Relaxed structures: GeSe

Sheets with different numbers of (0001) layers were taken from layered GeSe, stacked as in the bulk. Each sheet stands free in vacuum, and its atoms and in-plane lattice relaxed.

GeSe (R3m), relaxed in rev-vdW-DF2 (VASP):
{"group": "R3m", "cell": {"a": 3.962, "c": 10.19}, "sites": [["Ge", "3a", 0, 0, 0.0047], ["Se", "3a", 0, 0, 0.4743]]}

A sheet of GeSe (R3m), 1 layer, relaxed in rev-vdW-DF2 (VASP):
2
Lattice="3.642 0 0 -1.821 3.1541 0 0 0 14.3749" pbc="T T F"
Ge 0 0 6.46
Se 0 2.103 7.915

A sheet of GeSe (R3m), 2 layers, relaxed in rev-vdW-DF2 (VASP):
4
Lattice="3.6779 0 0 -1.839 3.1852 0 0 0 17.8133" pbc="T T F"
Ge 0 0 5.945
Se 0 2.123 7.39
Ge 1.839 1.062 10.428
Se 0 0 11.864

A sheet of GeSe (R3m), 3 layers, relaxed in rev-vdW-DF2 (VASP):
6
Lattice="3.7734 0 0 -1.8867 3.2678 0 0 0 21.2518" pbc="T T F"
Ge 0 0 6.022
Se 0 2.179 7.438
Ge 1.887 1.089 9.944
Se 0 0 11.339
Ge 0 2.179 13.816
Se 1.887 1.089 15.197

A sheet of GeSe (R3m), 5 layers, relaxed in rev-vdW-DF2 (VASP):
10
Lattice="3.8356 0 0 -1.9178 3.3217 0 0 0 28.1286" pbc="T T F"
Ge 0 0 5.98
Se 0 2.214 7.377
Ge 1.918 1.107 9.71
Se 0 0 11.092
Ge 0 2.214 13.373
Se 1.918 1.107 14.755
Ge 0 0 17.053
Se 0 2.214 18.427
Ge 1.918 1.107 20.761
Se 0 0 22.115
